Computed properties of SnZrSe3Te (Pm)

This crystal was derived from HfZrSe3Te (Pm; itself made from HfSe2 by substitution) by replacing Hf by Sn.

VASP relaxed the cell in r2SCAN+rVV10, with PBE PAW potentials (Se, Zr_sv, Sn_d, Te), a 450 eV cutoff, Gaussian smearing of 0.1 eV. A copy was also relaxed with rev-vdW-DF2 (VASP).

Computing times, on virtual CPUs of a shared Intel Xeon server
Method | k-points | One run
r2SCAN+rVV10 (VASP) | 6×10×6 | 4.3 min on 2 CPUs
rev-vdW-DF2 (VASP) | 6×10×6 | 2.1 min on 2 CPUs
MS-B86bl (VASP) | 6×10×6 | 5 min on 2 CPUs
HSE06 (VASP) | 6×8×6 | 28 min on 16 CPUs
One run is the wall time to compute the 6-atom cell from scratch, at fixed geometry with those k-points, plus any analysis of its bands, orbitals and charges, which differs between methods. HSE06 (VASP) takes its exact exchange from every second k-point along each axis.

The density of states is a broadened average over interpolated bands, and can be 20% or more from the value at the Fermi level itself.

The crystal is monoclinic (Pm). Its primitive cell in extended XYZ format, in Å:
6
Lattice="6.4881 0 -0.0771 0 3.7845 0 -0.0608 0 6.8745" pbc="T T T"
Se 1.504 1.892 1.107
Se 4.906 1.892 5.475
Se 1.645 0 4.621
Zr 0.23 1.892 3.49
Te 4.682 0 2.304
Sn 6.345 0 -0.042

Property | r2SCAN+rVV10 | rev-vdW-DF2
Formation energy (eV/atom) | −0.845 | −0.713
Volume per atom (Å³) | 28.13 | 27.93
Density of states at E_F (states/eV per atom) | 0.16 | 0.20

It has no band gap in r2SCAN+rVV10, and the states at the Fermi level are mainly Se p, Zr d and Te p. It has none in HSE06 either.